SrLa3Bi2 (Immm)

This crystal was derived from Sr2Bi (I4/mmm) by replacing 75% of the Sr by La in an ordered pattern.

Method
We optimised the atoms and lattice with plane-wave r2SCAN in VASP, keeping the symmetry. For comparison we relaxed it with PBEsol (VASP) and the machine-learned potential SevenNet-0.

Computing times, on virtual CPUs of a shared Intel Xeon server
Method | k-points | One run
r2SCAN (VASP) | 8×8×8 | 4.9 min on 8 CPUs
PBEsol (VASP) | 8×8×8 | 5.6 min on 2 CPUs
SevenNet-0 | n/a | under 1 s on 1 CPU
One run is the wall time to compute the 6-atom cell from scratch, at fixed geometry with those k-points, plus any analysis of its bands, orbitals and charges, which differs between methods.

The density of states is a broadened average over interpolated bands, and can be 20% or more from the value at the Fermi level itself.

Properties
Property | Method and value
Formation energy (eV/atom) | r2SCAN gives −0.820, PBEsol gives −0.676, SevenNet-0 gives −0.687
Volume per atom (Å³) | r2SCAN gives 35.35, PBEsol gives 33.71, SevenNet-0 gives 35.61
Bulk modulus (GPa) | SevenNet-0 gives 40
Density of states within 0.4 eV of E_F (states/eV per atom) | r2SCAN gives 1.03, PBEsol gives 1.14

It has no band gap in r2SCAN, and the states at the Fermi level are mainly La d.

Stability
At 0 K, PBEsol finds no imaginary vibration at the zone centre, though SevenNet-0 finds it unstable, with imaginary vibration in a supercell of 24 atoms (down to 46i cm⁻¹). Its r2SCAN energy of mixing from Sr2Bi and La2Bi in the I4/mmm structure is +105 meV/atom.

Structure
Orthorhombic, Immm (No. 71), with a = 4.776 Å, b = 4.852 Å, c = 18.304 Å
Sr 2d (0, 1/2, 0)
La 2b (1/2, 0, 0), 4i (0, 0, 0.3211)
Bi 4i (0, 0, 0.1379)